Relaxed structures: NiSb2O4

In NiSb2O4, one Sb atom in 8 was replaced by Ge or Bi. All runs used one cell of 28 atoms, in which the atoms and the lattice relaxed.

NiSb2O4 (P42/mbc), spin-polarized, not the ground state, relaxed in PBEsol (VASP):
{"group": "P4_2/mbc", "cell": {"a": 8.235, "c": 5.993}, "sites": [["Ni", "4d", 0, 0.5, 0.25], ["O", "8g", 0.1739, 0.3261, 0.25], ["O", "8h", 0.0937, 0.6413, 0], ["Sb", "8h", 0.1631, 0.8331, 0.5]]}

Ge substituting for Sb in NiSb2O4 (P42/mbc), 1 in 8, spin-polarized, not the ground state, relaxed in PBEsol (VASP):
28
Lattice="0 0 5.9295 8.5312 -0.0161 0 -0.0161 7.8305 0" pbc="T T T"
O 3.41 1.026 0
Sb 1.423 1.107 0
Sb 5.763 2.807 0
O 7.735 2.808 0
O 0.891 4.891 0
Sb 2.858 5.054 0
Ge 6.948 6.649 0
O 5.064 6.749 0
O 7.091 5.357 1.44
O 5.647 1.486 1.509
O 1.423 2.453 1.499
Ni -0.004 3.928 1.47
O 2.806 6.399 1.49
Ni 4.261 7.816 1.464
O 3.161 0.721 2.965
Sb 7.003 1.175 2.965
Sb 2.777 2.687 2.965
O 7.408 3.179 2.965
O 1.116 4.652 2.965
Sb 5.817 5.126 2.965
Sb 1.453 6.621 2.965
O 5.388 7.123 2.965
O 5.647 1.486 4.42
O 1.423 2.453 4.431
O 2.806 6.399 4.44
Ni -0.004 3.928 4.459
O 7.091 5.357 4.489
Ni 4.261 7.816 4.465

Bi substituting for Sb in NiSb2O4 (P42/mbc), 1 in 8, spin-polarized, not the ground state, relaxed in PBEsol (VASP):
28
Lattice="0 0 6.0438 7.877 -0.0201 0 -0.0183 8.5525 0" pbc="T T T"
O 3.204 1.198 0
Sb 1.23 1.521 0
Sb 5.179 2.739 0
O 7.158 3.064 0
O 0.725 5.477 0
Sb 2.723 5.814 0
Bi 6.676 7.112 0
O 4.552 7.35 0
Ni 3.913 -0.006 1.522
O 5.389 1.388 1.487
O 1.414 2.83 1.514
Ni -0.005 4.272 1.518
O 2.459 7.125 1.515
O 6.468 5.69 1.564
O 2.824 0.832 3.022
Sb 6.701 1.456 3.022
Sb 2.752 2.794 3.022
O 6.756 3.415 3.022
O 1.134 5.053 3.022
Sb 5.105 5.756 3.022
Sb 1.135 7.014 3.022
O 5.032 7.727 3.022
Ni 3.913 -0.006 4.522
O 1.414 2.83 4.53
Ni -0.005 4.272 4.525
O 6.468 5.69 4.48
O 2.459 7.125 4.529
O 5.389 1.388 4.556
